Relaxed structures: BaMo2F8

Films of BaMo2F8 with (010) faces were cut to different thicknesses. Each has the bulk's composition, and bare surfaces. Indices refer to the conventional cell of the ordered crystal (Immm). The in-plane lattice was held at the bulk's, and all atoms relaxed.

BaMo2F8 (Immm), spin-polarized, not the ground state, relaxed in PBEsol:
{"group": "Immm", "cell": {"a": 4.102, "b": 8.305, "c": 9.391}, "sites": [["Ba", "2a", 0, 0, 0], ["F", "4g", 0, 0.3463, 0], ["F", "4i", 0, 0, 0.3035], ["F", "8l", 0, 0.3502, 0.3439], ["Mo", "4j", 0, 0.5, 0.1777]]}

BaMo2F8 (Immm), spin-polarized, not the ground state, relaxed in r2SCAN:
{"group": "Immm", "cell": {"a": 4.122, "b": 8.23, "c": 9.475}, "sites": [["Ba", "2a", 0, 0, 0], ["F", "4g", 0, 0.344, 0], ["F", "4i", 0, 0, 0.3063], ["F", "8l", 0, 0.3477, 0.3427], ["Mo", "4j", 0, 0.5, 0.1772]]}

BaMo2F8 (Immm), spin-polarized, not the ground state, relaxed in r2SCAN+D3(BJ):
{"group": "Immm", "cell": {"a": 4.113, "b": 8.154, "c": 9.447}, "sites": [["Ba", "2a", 0, 0, 0], ["F", "4g", 0, 0.3427, 0], ["F", "4i", 0, 0, 0.306], ["F", "8l", 0, 0.3461, 0.3432], ["Mo", "4j", 0, 0.5, 0.1775]]}

The (010) surface of BaMo2F8 (Immm), 4.2 Å film, spin-polarized, not the ground state, relaxed in HSE06:
11
Lattice="4.1214 0 0 0 9.4852 0 0 0 15.5526" pbc="T T F"
F 0 0 6.528
F 0 3.256 6.533
F 0 6.229 6.533
Mo 0 1.665 7.776
F 2.061 1.819 7.776
Ba 2.061 4.743 7.776
F 2.061 7.667 7.776
Mo 0 7.82 7.776
F 0 0 9.025
F 0 3.256 9.02
F 0 6.229 9.02

The (010) surface of BaMo2F8 (Immm), 4.2 Å film, spin-polarized, not the ground state, relaxed in PBEsol:
11
Lattice="4.1015 0 0 0 9.3908 0 0 0 15.5526" pbc="T T F"
F 0 0 6.528
F 0 3.246 6.534
F 0 6.145 6.534
Mo 0 1.659 7.776
F 2.051 1.846 7.776
Ba 2.051 4.695 7.776
F 2.051 7.545 7.776
Mo 0 7.732 7.776
F 0 0 9.025
F 0 3.246 9.019
F 0 6.145 9.019

The (010) surface of BaMo2F8 (Immm), 4.2 Å film, spin-polarized, not the ground state, relaxed in r2SCAN:
11
Lattice="4.1222 0 0 0 9.4747 0 0 0 15.5526" pbc="T T F"
F 0 0 6.52
F 0 3.265 6.53
F 0 6.21 6.53
Mo 0 1.668 7.776
F 2.061 1.834 7.776
Ba 2.061 4.737 7.776
F 2.061 7.64 7.776
Mo 0 7.807 7.776
F 0 0 9.032
F 0 3.265 9.023
F 0 6.21 9.023

The (010) surface of BaMo2F8 (Immm), 4.2 Å film, spin-polarized, not the ground state, relaxed in r2SCAN+D3(BJ):
11
Lattice="4.1134 0 0 0 9.4465 0 0 0 15.5526" pbc="T T F"
F 0 0 6.517
F 0 3.258 6.528
F 0 6.188 6.528
Mo 0 1.663 7.776
F 2.057 1.828 7.776
Ba 2.057 4.723 7.776
F 2.057 7.618 7.776
Mo 0 7.783 7.776
F 0 0 9.035
F 0 3.258 9.025
F 0 6.188 9.025

The (010) surface of BaMo2F8 (Immm), 8.3 Å film, spin-polarized, not the ground state, relaxed in HSE06:
22
Lattice="4.1214 0 0 0 9.4852 0 0 0 19.7053" pbc="T T F"
F 0 0 6.48
F 0 3.257 6.495
F 0 6.228 6.495
Mo 0 1.671 7.713
F 2.061 1.812 7.68
F 2.061 7.673 7.68
Mo 0 7.814 7.713
Ba 2.061 4.743 7.826
F 0 0 9.011
F 0 3.233 8.985
F 0 6.252 8.985
F 2.061 1.51 10.721
F 2.061 4.743 10.694
F 2.061 7.975 10.721
Ba 0 0 11.879
F 0 2.93 12.025
Mo 2.061 3.072 11.992
Mo 2.061 6.414 11.992
F 0 6.555 12.025
F 2.061 1.486 13.21
F 2.061 4.743 13.225
F 2.061 8 13.21

The (010) surface of BaMo2F8 (Immm), 8.3 Å film, spin-polarized, not the ground state, relaxed in PBEsol:
22
Lattice="4.1015 0 0 0 9.3908 0 0 0 19.7053" pbc="T T F"
F 0 0 6.537
F 0 3.246 6.548
F 0 6.145 6.548
F 2.051 1.841 7.713
F 2.051 7.55 7.713
Mo 0 1.666 7.769
Mo 0 7.725 7.769
Ba 2.051 4.695 7.86
F 0 3.227 9.037
F 0 6.164 9.037
F 0 0 9.062
F 2.051 4.695 10.644
F 2.051 1.469 10.669
F 2.051 7.922 10.669
Ba 0 0 11.845
Mo 2.051 3.029 11.937
Mo 2.051 6.362 11.937
F 0 2.854 11.993
F 0 6.536 11.993
F 2.051 1.449 13.158
F 2.051 4.695 13.169
F 2.051 7.941 13.158

The (010) surface of BaMo2F8 (Immm), 8.3 Å film, spin-polarized, not the ground state, relaxed in r2SCAN:
22
Lattice="4.1222 0 0 0 9.4747 0 0 0 19.7053" pbc="T T F"
F 0 0 6.559
F 0 3.264 6.566
F 0 6.211 6.566
F 2.061 1.831 7.733
F 2.061 7.644 7.733
Mo 0 1.675 7.798
Ba 2.061 4.737 7.843
Mo 0 7.799 7.798
F 0 0 9.098
F 0 3.245 9.069
F 0 6.229 9.069
F 2.061 1.492 10.636
F 2.061 4.737 10.608
F 2.061 7.983 10.636
Ba 0 0 11.862
Mo 2.061 3.062 11.907
Mo 2.061 6.413 11.907
F 0 2.906 11.972
F 0 6.568 11.972
F 2.061 1.473 13.139
F 2.061 4.737 13.147
F 2.061 8.001 13.139

The (010) surface of BaMo2F8 (Immm), 8.3 Å film, spin-polarized, not the ground state, relaxed in r2SCAN+D3(BJ):
22
Lattice="4.1134 0 0 0 9.4465 0 0 0 19.7053" pbc="T T F"
F 0 0 6.574
F 0 3.257 6.579
F 0 6.19 6.579
F 2.057 1.826 7.744
F 2.057 7.62 7.744
Mo 0 1.671 7.816
Ba 2.057 4.723 7.844
Mo 0 7.775 7.816
F 0 0 9.115
F 0 3.241 9.086
F 0 6.206 9.086
F 2.057 1.483 10.62
F 2.057 4.723 10.591
F 2.057 7.964 10.62
Ba 0 0 11.861
Mo 2.057 3.052 11.889
Mo 2.057 6.395 11.889
F 0 2.897 11.961
F 0 6.55 11.961
F 2.057 1.467 13.126
F 2.057 4.723 13.131
F 2.057 7.98 13.126

The (010) surface of BaMo2F8 (Immm), 12.5 Å film, spin-polarized, not the ground state, relaxed in HSE06:
33
Lattice="4.1214 0 0 0 9.4852 0 0 0 23.858" pbc="T T F"
F 0 0 6.444
F 0 3.252 6.451
F 0 6.234 6.451
F 2.061 1.814 7.646
F 2.061 7.671 7.646
Mo 0 1.669 7.679
Mo 0 7.816 7.679
Ba 2.061 4.743 7.758
F 0 3.24 8.94
F 0 6.245 8.94
F 0 0 8.973
F 2.061 4.743 10.649
F 2.061 1.506 10.684
F 2.061 7.979 10.684
Ba 0 0 11.929
F 0 2.931 11.929
Mo 2.061 3.068 11.929
Mo 2.061 6.418 11.929
F 0 6.554 11.929
F 2.061 1.506 13.174
F 2.061 4.743 13.209
F 2.061 7.979 13.174
F 0 0 14.884
F 0 3.24 14.918
F 0 6.245 14.918
Ba 2.061 4.743 16.1
Mo 0 1.669 16.179
F 2.061 1.814 16.212
F 2.061 7.671 16.212
Mo 0 7.816 16.179
F 0 0 17.414
F 0 3.252 17.407
F 0 6.234 17.407

The (010) surface of BaMo2F8 (Immm), 12.5 Å film, spin-polarized, not the ground state, relaxed in PBEsol:
33
Lattice="4.1015 0 0 0 9.3908 0 0 0 23.858" pbc="T T F"
F 0 0 6.544
F 0 3.241 6.547
F 0 6.15 6.547
F 2.051 1.842 7.722
F 2.051 7.549 7.722
Mo 0 1.664 7.777
Ba 2.051 4.695 7.843
Mo 0 7.727 7.777
F 0 3.234 9.034
F 0 6.157 9.034
F 0 0 9.07
F 2.051 1.467 10.683
F 2.051 4.695 10.653
F 2.051 7.923 10.683
Ba 0 0 11.929
F 0 2.851 11.929
Mo 2.051 3.024 11.929
Mo 2.051 6.367 11.929
F 0 6.54 11.929
F 2.051 1.467 13.175
F 2.051 4.695 13.205
F 2.051 7.923 13.175
F 0 0 14.788
F 0 3.234 14.824
F 0 6.157 14.824
Ba 2.051 4.695 16.015
Mo 0 1.664 16.081
F 2.051 1.842 16.136
F 2.051 7.549 16.136
Mo 0 7.727 16.081
F 0 0 17.314
F 0 3.241 17.311
F 0 6.15 17.311

The (010) surface of BaMo2F8 (Immm), 12.5 Å film, spin-polarized, not the ground state, relaxed in r2SCAN:
33
Lattice="4.1222 0 0 0 9.4747 0 0 0 23.858" pbc="T T F"
F 0 0 6.581
F 0 3.26 6.583
F 0 6.215 6.583
Mo 0 1.674 7.821
F 2.061 1.832 7.761
F 2.061 7.643 7.761
Mo 0 7.8 7.821
Ba 2.061 4.737 7.857
F 0 0 9.12
F 0 3.252 9.083
F 0 6.223 9.083
F 2.061 4.737 10.644
F 2.061 1.493 10.672
F 2.061 7.982 10.672
Ba 0 0 11.929
F 0 2.902 11.929
Mo 2.061 3.056 11.929
Mo 2.061 6.418 11.929
F 0 6.573 11.929
F 2.061 1.493 13.185
F 2.061 4.737 13.213
F 2.061 7.982 13.185
F 0 0 14.738
F 0 3.252 14.775
F 0 6.223 14.775
Mo 0 1.674 16.037
Ba 2.061 4.737 16.001
Mo 0 7.8 16.037
F 2.061 1.832 16.097
F 2.061 7.643 16.097
F 0 0 17.277
F 0 3.26 17.275
F 0 6.215 17.275

The (010) surface of BaMo2F8 (Immm), 12.5 Å film, spin-polarized, not the ground state, relaxed in r2SCAN+D3(BJ):
33
Lattice="4.1134 0 0 0 9.4465 0 0 0 23.858" pbc="T T F"
F 0 0 6.61
F 0 3.254 6.611
F 0 6.193 6.611
F 2.057 1.827 7.788
F 2.057 7.62 7.788
Mo 0 1.671 7.853
Ba 2.057 4.723 7.881
Mo 0 7.776 7.853
F 0 3.247 9.114
F 0 6.2 9.114
F 0 0 9.15
F 2.057 4.723 10.645
F 2.057 1.485 10.671
F 2.057 7.962 10.671
Ba 0 0 11.929
F 0 2.891 11.929
Mo 2.057 3.045 11.929
Mo 2.057 6.401 11.929
F 0 6.555 11.929
F 2.057 1.485 13.187
F 2.057 4.723 13.213
F 2.057 7.962 13.187
F 0 0 14.708
F 0 3.247 14.744
F 0 6.2 14.744
Mo 0 1.671 16.005
Ba 2.057 4.723 15.977
Mo 0 7.776 16.005
F 2.057 1.827 16.07
F 2.057 7.62 16.07
F 0 0 17.248
F 0 3.254 17.246
F 0 6.193 17.246
